Trigonal Pb3Cd2Se5 from first principles

The starting structure is that of PbSe (Fm-3m), with 2/5 of the Pb replaced by Cd in one ordered arrangement.

HSE06: hybrid DFT (VASP), gave the structure
r2SCAN: meta-GGA DFT (VASP), relaxed for itself
SevenNet-0: machine-learned potential, relaxed for itself
PBEsol: plane-wave DFT (VASP), relaxed for itself

Computing times, on virtual CPUs of a shared Intel Xeon server
Method | k-points | One run
HSE06 (VASP) | 3×3×3 | 5.6 min on 12 CPUs
PBEsol (VASP) | 7×7×7 | 3.2 min on 2 CPUs
r2SCAN (VASP) | 7×7×7 | 3.2 min on 6 CPUs
SevenNet-0 | n/a | under 1 s on 1 CPU
One run is the wall time to compute the 10-atom cell from scratch, at fixed geometry with those k-points, plus any analysis of its bands, orbitals and charges, which differs between methods. Semilocal runs correct the energies, forces and stresses of HSE06 (VASP) for a coarse k-mesh, and a single run's time leaves them out.

A machine-learned potential finds that this structure, once disturbed, distorts and gains at least 11 meV per atom. Spin-orbit coupling is left out of the properties listed below, though the crystal holds Pb. The HSE06 k-mesh is coarse, which can put its gap about 0.1 eV off.

data_Pb3Cd2Se5
_symmetry_space_group_name_H-M 'R-3m'
_symmetry_Int_Tables_number 166
_cell_length_a 4.219
_cell_length_b 4.219
_cell_length_c 51.798
_cell_angle_alpha 90
_cell_angle_beta 90
_cell_angle_gamma 120
loop_
_atom_site_label
_atom_site_fract_x
_atom_site_fract_y
_atom_site_fract_z
Se1 0 0 0.2021
Se2 0 0 0.3933
Se3 0 0 0
Cd1 0 0 0.3029
Pb1 0 0 0.0957
Pb2 0 0 0.5

Cd has 6 Se at 2.88 to 2.90 Å; Pb has 6 Se at 3.05 to 3.06 Å.

At 0 K, PBEsol finds no imaginary vibration at the zone centre.

Property | HSE06 | r2SCAN | SevenNet-0 | PBEsol
Band gap (eV) | 0.91 | 0.64 | n/a | 0.26
Formation energy (eV/atom) | −0.600 | −0.658 | −0.531 | −0.507
Volume per atom (Å³) | 26.62 | 26.73 | 27.36 | 25.83
Bulk modulus (GPa) | n/a | n/a | 50 | n/a
Harmonic-mean electron mass (m_e) | n/a | 0.189 | n/a | n/a
Harmonic-mean hole mass (m_e) | n/a | 0.29 | n/a | n/a

In HSE06 the gap is indirect.